Trigonal KRhSe2 from first principles

This crystal was derived from LiRhSe2 (P-3m1) by replacing Li by K.

VASP relaxed the cell in r2SCAN, with PBE PAW potentials (K_sv, Se, Rh_pv), a 520 eV cutoff, Gaussian smearing of 0.02 eV. That geometry also served for the hybrid HSE06 (VASP) and LDA+SOC (GPAW). A copy was also relaxed with PBEsol (Quantum ESPRESSO).

Computing times, on virtual CPUs of a shared Intel Xeon server
Method | k-points | One run
r2SCAN (VASP) | 9×9×5 | not given
PBEsol (Quantum ESPRESSO) | 9×9×5 | 2.8 min on 2 CPUs
LDA+SOC (GPAW) | 9×9×5 | not given
HSE06 (VASP) | 5×5×3 | not given
HSEsol (VASP) | 5×5×3 | not given
PBEsol+DMFT (w2dynamics) | 14×14×6 | not given
One run is the wall time to compute the 4-atom cell from scratch, at fixed geometry with those k-points, plus any analysis of its bands, orbitals and charges, which differs between methods. DMFT's k-points and times are for primitive cells, which can have fewer atoms, and one run covers its bands and all the iterations of its loop.

The cell's proportions changed by 22% as it relaxed.

Band gap (eV): r2SCAN gives 1.08, HSE06 gives 1.84, PBEsol gives 0.74, LDA+SOC gives 0.62
Formation energy (eV/atom): r2SCAN gives −0.871, PBEsol gives −0.737
Volume per atom (Å³): r2SCAN gives 23.12, PBEsol gives 22.57
Bulk modulus (GPa): PBEsol gives 58
Harmonic-mean electron mass (m_e): r2SCAN gives 0.370, PBEsol gives 0.331, LDA+SOC gives 0.325
Harmonic-mean hole mass (m_e): r2SCAN gives 1.41, PBEsol gives 1.29, LDA+SOC gives 1.45
Shear modulus (GPa): PBEsol gives 31
Debye temperature from elasticity (K): PBEsol gives 278
Highest TO phonon at Γ (cm⁻¹): PBEsol gives 240

In r2SCAN the gap is indirect; the valence edge is mainly Rh d and Se p; the conduction edge is mainly Rh d. Dynamical mean-field theory (PBEsol+DMFT in w2dynamics; U = 4.5 eV and J = 0.67 eV on Rh d; a static U of 3 eV on Se p) describes the paramagnet at 600 K. Such results depend on U and J, and a gap is typically 0.6 eV off. The paramagnet is an insulator, whose states are 43% Rh d just below the gap and 45% just above. It has a gap of about 1.1 eV and no large unscreened d moment.

At 0 K, PBEsol finds no imaginary vibration at the zone centre.

The crystal is trigonal, P-3m1 (No. 164), with a = 3.835 Å, c = 7.263 Å. Its sites are K 1a (0, 0, 0); Se 2d (1/3, 2/3, 0.331); Rh 1b (0, 0, 1/2).